Relaxed structures: ZrGeTe

In ZrGeTe, every Ge atom was replaced by Si or Sn. Each began in the structure of ZrGeTe, and the atoms and the lattice relaxed within its symmetry.

ZrGeTe (P4/nmm), relaxed in PBE (our DFT code):
{"group": "P4/nmm", "origin": 2, "cell": {"a": 3.804, "c": 9.477}, "sites": [["Ge", "2a", 0.25, 0.75, 0], ["Te", "2c", 0.25, 0.25, 0.6398], ["Zr", "2c", 0.25, 0.25, 0.2286]]}

ZrGeTe (P4/nmm), relaxed in r2SCAN (our DFT code):
{"group": "P4/nmm", "origin": 2, "cell": {"a": 3.765, "c": 10.06}, "sites": [["Ge", "2a", 0.25, 0.75, 0], ["Te", "2c", 0.25, 0.25, 0.6549], ["Zr", "2c", 0.25, 0.25, 0.2148]]}

ZrGeTe (P4/nmm), relaxed in LDA (CP2K):
{"group": "P4/nmm", "origin": 2, "cell": {"a": 3.788, "c": 8.768}, "sites": [["Ge", "2a", 0.25, 0.75, 0], ["Te", "2c", 0.25, 0.25, 0.6284], ["Zr", "2c", 0.25, 0.25, 0.2411]]}

ZrSiTe (P4/nmm), relaxed in PBE (our DFT code):
{"group": "P4/nmm", "origin": 2, "cell": {"a": 3.691, "c": 10.092}, "sites": [["Si", "2a", 0.25, 0.75, 0], ["Te", "2c", 0.25, 0.25, 0.6533], ["Zr", "2c", 0.25, 0.25, 0.2117]]}

ZrSiTe (P4/nmm), relaxed in LDA (CP2K) (doubtful: it relaxed to a cell whose proportions differ from the given one's by over 8%):
{"group": "P4/nmm", "origin": 2, "cell": {"a": 3.67, "c": 9.257}, "sites": [["Si", "2a", 0.25, 0.75, 0], ["Te", "2c", 0.25, 0.25, 0.6377], ["Zr", "2c", 0.25, 0.25, 0.2263]]}

ZrSnTe (P4/nmm), relaxed in PBE (our DFT code):
{"group": "P4/nmm", "origin": 2, "cell": {"a": 4.104, "c": 8.797}, "sites": [["Sn", "2a", 0.25, 0.75, 0], ["Te", "2c", 0.25, 0.25, 0.619], ["Zr", "2c", 0.25, 0.25, 0.2643]]}

ZrSnTe (P4/nmm), relaxed in r2SCAN (our DFT code):
{"group": "P4/nmm", "origin": 2, "cell": {"a": 4.093, "c": 8.793}, "sites": [["Sn", "2a", 0.25, 0.75, 0], ["Te", "2c", 0.25, 0.25, 0.6198], ["Zr", "2c", 0.25, 0.25, 0.2636]]}

ZrSnTe (P4/nmm), held on the lattice of ZrGeTe, relaxed in PBE (our DFT code):
{"group": "P4/nmm", "origin": 2, "cell": {"a": 3.896, "c": 8.695}, "sites": [["Sn", "2a", 0.25, 0.75, 0], ["Te", "2c", 0.25, 0.25, 0.6165], ["Zr", "2c", 0.25, 0.25, 0.2639]]}

ZrSnTe (P4/nmm), held on the lattice of ZrGeTe, relaxed in LDA (CP2K):
{"group": "P4/nmm", "origin": 2, "cell": {"a": 3.829, "c": 8.505}, "sites": [["Sn", "2a", 0.25, 0.75, 0], ["Te", "2c", 0.25, 0.25, 0.6168], ["Zr", "2c", 0.25, 0.25, 0.2632]]}
